Relaxed structures: CoPdAs6

In CoPdAs6, one As atom in 24 (site 3 of 4) was replaced by P or Ge. All runs used one cell of 32 atoms, in which the atoms and the lattice relaxed.

CoPdAs6 (C2/m), relaxed in r2SCAN:
{"group": "C2/m", "cell": {"a": 11.854, "b": 8.424, "c": 8.453, "beta": 134.5}, "sites": [["As", "4i", 0.1438, 0, 0.2859], ["As", "4i", 0.1507, 0, 0.9901], ["As", "8j", 0.0118, 0.3484, 0.6592], ["As", "8j", 0.1512, 0.3523, 0.1408], ["Co", "4e", 0.25, 0.25, 0], ["Pd", "4f", 0.25, 0.25, 0.5]]}

CoPdAs6 (C2/m), relaxed in r2SCAN+rVV10:
{"group": "C2/m", "cell": {"a": 11.813, "b": 8.393, "c": 8.423, "beta": 134.51}, "sites": [["As", "4i", 0.1439, 0, 0.2862], ["As", "4i", 0.151, 0, 0.99], ["As", "8j", 0.0118, 0.3481, 0.6594], ["As", "8j", 0.1514, 0.3522, 0.1411], ["Co", "4e", 0.25, 0.25, 0], ["Pd", "4f", 0.25, 0.25, 0.5]]}

CoPdAs6 (C2/m), relaxed in HSE06:
{"group": "C2/m", "cell": {"a": 11.789, "b": 8.39, "c": 8.413, "beta": 134.43}, "sites": [["As", "4i", 0.1433, 0, 0.2855], ["As", "4i", 0.1518, 0, 0.9927], ["As", "8j", 0.0114, 0.3497, 0.6589], ["As", "8j", 0.15, 0.3527, 0.1403], ["Co", "4e", 0.25, 0.25, 0], ["Pd", "4f", 0.25, 0.25, 0.5]]}

P substituting for As (site 3 of 4) in CoPdAs6 (C2/m), 1 in 24, relaxed in r2SCAN:
32
Lattice="-0.0054 8.4162 0.005 -5.9188 0.0074 6.0116 5.91 -0.0002 5.9975" pbc="T T T"
As 0.014 0.002 1.716
Pd -0.004 2.098 3.004
Pd 0.049 6.335 3.033
As 2.138 1.196 3.967
As -3.761 2.947 3.962
As -3.753 5.502 3.958
P 2.154 7.15 3.973
As -0.014 4.209 4.285
As 4.946 2.967 5.148
As 4.947 5.452 5.146
As -0.967 1.247 5.163
As -0.966 7.18 5.174
As 1.839 4.21 5.933
Co 2.929 6.338 5.941
As -4.072 0.007 5.953
As 4.068 0.003 6.042
Co -2.965 2.11 6.012
Co 2.949 2.098 5.999
Co -2.968 6.318 6.023
As -1.851 4.214 6.069
As 0.942 7.18 6.846
As 0.95 1.247 6.854
As -4.966 2.971 6.86
As -4.966 5.458 6.865
As 0.007 4.216 7.721
As 3.756 2.947 8.041
As 3.771 5.505 8.033
As -2.172 1.264 8.067
As -2.219 7.128 8.123
Pd -0.009 2.113 9.008
Pd -0.013 6.319 9.01
As -0.014 0.009 10.285

P substituting for As (site 3 of 4) in CoPdAs6 (C2/m), 1 in 24, relaxed in PBEsol:
32
Lattice="-0.0055 8.3605 0.0044 -5.8831 0.007 5.974 5.8684 -0.0007 5.9541" pbc="T T T"
As 0.028 0.002 1.705
Pd -0.006 2.084 2.984
Pd 0.049 6.294 3.013
As -3.746 2.92 3.947
As -3.737 5.474 3.942
As 2.111 1.191 3.95
P 2.124 7.09 3.96
As -0.031 4.181 4.253
As -0.967 1.254 5.125
As 4.906 2.931 5.107
As 4.907 5.43 5.104
As -0.967 7.117 5.136
As -4.025 0.007 5.911
As 1.847 4.181 5.887
Co 2.906 6.296 5.897
As 4.017 0.002 6.001
Co -2.948 2.096 5.974
Co 2.927 2.083 5.955
As -1.863 4.187 6.033
Co -2.951 6.276 5.984
As 0.945 1.254 6.812
As -4.933 2.936 6.82
As -4.933 5.437 6.826
As 0.938 7.117 6.803
As 0.019 4.188 7.671
As -2.154 1.263 8.004
As 3.736 2.921 7.973
As 3.753 5.478 7.964
As -2.205 7.071 8.062
Pd -0.013 2.099 8.947
Pd -0.018 6.278 8.947
As -0.032 0.008 10.213

P substituting for As (site 3 of 4) in CoPdAs6 (C2/m), 1 in 24, relaxed in r2SCAN+rVV10:
32
Lattice="-0.0053 8.3858 0.0047 -5.8986 0.0071 5.9898 5.8892 -0.0003 5.9752" pbc="T T T"
As 0.014 0.002 1.71
Pd -0.004 2.091 2.994
Pd 0.049 6.312 3.021
As -3.748 2.934 3.949
As -3.74 5.484 3.944
As 2.13 1.194 3.954
P 2.145 7.122 3.96
As -0.014 4.194 4.268
As -0.965 1.243 5.143
As 4.927 2.955 5.127
As 4.929 5.433 5.126
As -0.964 7.153 5.153
As -4.055 0.007 5.93
As 1.836 4.195 5.91
Co 2.919 6.314 5.92
As 4.05 0.003 6.021
Co -2.955 2.102 5.99
Co 2.939 2.091 5.976
As -1.848 4.199 6.048
Co -2.958 6.295 6.001
As 0.948 1.244 6.83
As -4.947 2.959 6.836
As -4.948 5.439 6.842
As 0.94 7.153 6.822
As 0.007 4.201 7.693
As -2.164 1.262 8.036
As 3.743 2.935 8.01
As 3.758 5.487 8.002
As -2.212 7.099 8.092
Pd -0.01 2.105 8.974
Pd -0.013 6.296 8.976
As -0.015 0.009 10.246

P substituting for As (site 3 of 4) in CoPdAs6 (C2/m), 1 in 24, relaxed in HSE06:
32
Lattice="-0.0062 8.3803 0.004 -5.8855 0.0072 5.9866 5.8806 -0.0015 5.9765" pbc="T T T"
As 0.011 0.002 1.707
Pd -0.003 2.089 2.993
Pd 0.048 6.307 3.02
As -3.742 2.946 3.944
As -3.734 5.469 3.939
As 2.128 1.18 3.951
P 2.141 7.133 3.952
As -0.008 4.191 4.271
As -0.949 1.237 5.145
As 4.932 2.957 5.133
As 4.934 5.424 5.13
As -0.949 7.153 5.153
As -4.052 0.007 5.942
As 1.829 4.191 5.927
Co 2.918 6.307 5.925
As 4.05 0.002 6.005
Co -2.947 2.099 5.987
Co 2.935 2.089 5.976
As -1.837 4.195 6.029
Co -2.951 6.291 5.999
As 0.936 1.237 6.826
As -4.948 2.961 6.828
As -4.95 5.43 6.834
As 0.93 7.152 6.817
As 0.006 4.197 7.688
As -2.156 1.246 8.036
As 3.741 2.945 8.014
As 3.755 5.472 8.006
As -2.205 7.106 8.093
Pd -0.007 2.103 8.973
Pd -0.012 6.291 8.974
As -0.009 0.008 10.247

Ge substituting for As (site 3 of 4) in CoPdAs6 (C2/m), 1 in 24, relaxed in r2SCAN:
32
Lattice="0.0015 8.4186 -0.0007 -5.9139 -0.0015 6.0254 5.919 0.0006 6.025" pbc="T T T"
As 0.02 8.413 1.73
Pd 0.006 2.114 3.009
Pd 0.003 6.313 3.013
As 2.149 1.262 3.978
As -3.763 2.927 3.972
As -3.763 5.489 3.966
Ge 2.147 7.118 3.987
As 0.015 4.216 4.294
As -0.949 1.247 5.168
As 4.961 2.972 5.175
As 4.951 5.463 5.172
As -0.935 7.178 5.161
As -4.068 -0.002 5.961
Co -2.952 2.105 6.021
Co 2.962 2.114 6.032
As 1.853 4.216 5.967
Co -2.942 6.316 6.006
As -1.832 4.213 6.073
Co 2.961 6.3 6.053
As 4.065 8.406 6.085
As 0.961 1.246 6.874
As -4.952 2.974 6.875
As -4.946 5.462 6.88
As 0.967 7.174 6.867
As 0.007 4.211 7.747
As -2.163 1.272 8.086
As 3.768 2.93 8.082
As 3.76 5.481 8.09
As -2.173 7.132 8.084
Pd -0.001 2.104 9.036
Pd 0.001 6.317 9.028
As -0.011 8.416 10.325

Ge substituting for As (site 3 of 4) in CoPdAs6 (C2/m), 1 in 24, relaxed in PBEsol:
32
Lattice="0.0016 8.3604 -0.0013 -5.8778 -0.0021 5.985 5.8853 0.0002 5.987" pbc="T T T"
As 0.03 8.355 1.72
Pd 0.007 2.099 2.989
Pd -0.001 6.267 2.99
As 2.13 1.258 3.964
As -3.748 2.898 3.956
As -3.748 5.458 3.951
Ge 2.129 7.061 3.969
As 0.004 4.186 4.264
As -0.947 1.253 5.131
As 4.928 2.936 5.137
As 4.92 5.441 5.134
As -0.935 7.112 5.125
As -4.02 -0.001 5.92
As 1.867 4.186 5.925
Co -2.933 2.091 5.982
Co 2.947 2.099 5.992
As -1.843 4.183 6.036
Co -2.924 6.272 5.968
Co 2.948 6.257 6.016
As 4.02 8.349 6.048
As 0.962 1.252 6.832
As -4.918 2.937 6.833
As -4.912 5.44 6.836
As 0.967 7.109 6.826
As 0.021 4.182 7.698
As -2.14 1.272 8.022
As 3.754 2.901 8.018
As 3.747 5.449 8.028
As -2.151 7.075 8.021
Pd 0.001 2.09 8.976
Pd 0.004 6.273 8.969
As -0.019 8.358 10.255

Ge substituting for As (site 3 of 4) in CoPdAs6 (C2/m), 1 in 24, relaxed in r2SCAN+rVV10:
32
Lattice="0.0012 8.3881 -0.0007 -5.8933 -0.0014 6.0034 5.8986 0.0004 6.0033" pbc="T T T"
As 0.019 8.382 1.725
Pd 0.006 2.106 2.998
Pd 0.002 6.29 3.001
As 2.141 1.258 3.964
As -3.75 2.914 3.958
As -3.751 5.471 3.952
Ge 2.14 7.089 3.972
As 0.015 4.201 4.278
As -0.947 1.244 5.148
As -0.933 7.151 5.141
As 4.943 2.96 5.154
As 4.932 5.444 5.151
As -4.05 -0.001 5.938
As 1.85 4.2 5.944
Co -2.942 2.098 6
Co 2.952 2.106 6.01
Co -2.932 6.293 5.985
Co 2.951 6.278 6.031
As -1.829 4.198 6.053
As 4.047 8.375 6.065
As 0.965 7.147 6.844
As 0.959 1.242 6.851
As -4.934 2.962 6.852
As -4.928 5.444 6.856
As 0.007 4.196 7.72
As -2.155 1.27 8.056
As 3.755 2.917 8.052
As 3.747 5.463 8.06
As -2.165 7.104 8.054
Pd -0.001 2.097 9.003
Pd 0.001 6.294 8.995
As -0.01 8.386 10.287

Ge substituting for As (site 3 of 4) in CoPdAs6 (C2/m), 1 in 24, relaxed in HSE06:
32
Lattice="0.0031 8.3892 0.001 -5.8755 -0.0015 6.0054 5.8812 0.0029 6.0057" pbc="T T T"
As 0.022 8.385 1.723
Pd 0.008 2.108 3
Pd 0.001 6.291 3.002
As -3.742 5.46 3.95
As 2.132 1.254 3.964
As -3.741 2.926 3.956
Ge 2.131 7.097 3.98
As 0.02 4.203 4.284
As -0.913 7.156 5.145
As -0.93 1.238 5.15
As 4.942 2.969 5.159
As 4.932 5.443 5.16
As -4.045 -0.001 5.952
Co -2.931 2.099 6.001
Co 2.943 2.11 6.013
As -1.813 4.199 6.039
As 1.836 4.203 5.962
Co -2.92 6.295 5.984
Co 2.942 6.279 6.037
As 4.045 8.379 6.059
As 0.952 7.153 6.848
As 0.944 1.238 6.851
As -4.929 2.969 6.852
As -4.922 5.443 6.856
As 0.006 4.197 7.719
As -2.147 1.257 8.062
As 3.749 2.933 8.06
As 3.74 5.455 8.067
As -2.158 7.118 8.058
Pd -0.001 2.098 9.006
Pd 0.001 6.297 9
As -0.01 8.389 10.297
